CdMnSeTe (R-3m)

The starting structure is that of MnTe (Fm-3m), with 1/2 of the Te replaced by Se and 1/2 of the Mn replaced by Cd in one ordered arrangement.

Method
Structure relaxed by LDA in the program VASP. Also run on that structure: rSCAN (VASP). Relaxed separately: the machine-learned potential PET-OMat-S.

Computing times, on virtual CPUs of a shared server
Method | k-points | One run
LDA (VASP) | 11×11×11 | 4.2 min on 16 CPUs
rSCAN (VASP) | 11×11×11 | 27 min on 16 CPUs
PET-OMat-S | n/a | under 1 s on 1 CPU
One run is the wall time to compute the 8-atom cell from scratch, at fixed geometry with those k-points, plus any analysis of its bands, orbitals and charges, which differs between methods.

The density of states is a broadened average over interpolated bands, and can be 20% or more from the value at the Fermi level itself. The formation energy's elemental references include antiferromagnetic fcc Mn. The spins were started parallel, and another order may lie lower.

Structure
The crystal is trigonal (R-3m). Its primitive cell in JSON:
{"lattice_angstrom": [[1.8487, 3.2021, 0.0], [-1.8487, 3.2021, 0.0], [0.0, -2.1347, 14.0828]], "species": ["Mn", "Mn", "Se", "Se", "Cd", "Cd", "Te", "Te"], "fractional": [[0.0, 0.0, 0.0], [0.5, 0.5, 0.5], [0.3665, 0.3665, 0.0996], [0.6335, 0.6335, 0.9004], [0.7443, 0.7443, 0.2329], [0.2557, 0.2557, 0.7671], [0.8696, 0.8696, 0.6089], [0.1304, 0.1304, 0.3911]]}

Properties
Property | Method and value
Formation energy (eV/atom) | LDA gives −0.107, PET-OMat-S gives −0.296
Spin moment per atom (μB) | LDA gives 0.81, rSCAN gives 1.03
Volume per atom (Å³) | LDA gives 20.84, PET-OMat-S gives 24.12
Bulk modulus (GPa) | PET-OMat-S gives 54
Density of states at E_F (states/eV per atom) | LDA gives 0.51, rSCAN gives 0.43

It has no band gap in LDA.

Stability
At 0 K, PET-OMat-S finds no imaginary vibration in a supercell of 32 atoms.